Crystal record: YCu2Ni2In (Imm2)

This crystal was derived from YNi4In (F-43m) by making a 1 + 1 superlattice of Ni and Cu (001) planes.

Method
r2SCAN: meta-GGA DFT (VASP), gave the structure
PBEsol: plane-wave DFT (VASP), relaxed for itself
PET-OMat-S: machine-learned potential, relaxed for itself

Computing times, on virtual CPUs of a shared AMD EPYC server
Method | k-points | One run
r2SCAN (VASP) | 11×11×11 | not given
r2SCAN (GPAW) | 11×11×11 | 15 min on 8 CPUs
PBEsol (VASP) | 11×11×11 | not given
SCAN (VASP) | 11×11×11 | not given
MS-B86bl (VASP) | 11×11×11 | not given
PET-OMat-S | n/a | under 1 s on 1 CPU
One run is the wall time to compute the 6-atom cell from scratch, at fixed geometry with those k-points, plus any analysis of its bands, orbitals and charges, which differs between methods.

The properties listed below are for a state with no moment on Ni. The density of states is a broadened average over interpolated bands, and can be 20% or more from the value at the Fermi level itself.

Structure
The crystal is orthorhombic (Imm2). Its primitive cell in JSON:
{"lattice_angstrom": [[5.0774, 0.0, 0.0], [0.0, 4.9938, 0.0], [2.5387, -2.4969, 3.5163]], "species": ["Cu", "Cu", "Ni", "Ni", "Y", "In"], "fractional": [[0.6247, 0.1242, 0.7505], [0.6247, 0.6263, 0.7505], [0.6216, 0.6239, 0.2478], [0.1306, 0.6239, 0.2478], [0.0012, 0.9988, 0.9975], [0.2471, 0.2529, 0.5057]]}

Properties
Method | Formation energy (eV/atom) | Volume per atom (Å³) | Bulk modulus (GPa) | Density of states within 0.4 eV of E_F (states/eV per atom)
r2SCAN | −0.326 | 14.86 | n/a | 0.60
PBEsol | −0.342 | 14.56 | n/a | 0.62
PET-OMat-S | −0.323 | 15.12 | 113 | n/a

It has no band gap in r2SCAN.

Stability
At 0 K, PET-OMat-S finds no imaginary vibration in a supercell of 48 atoms.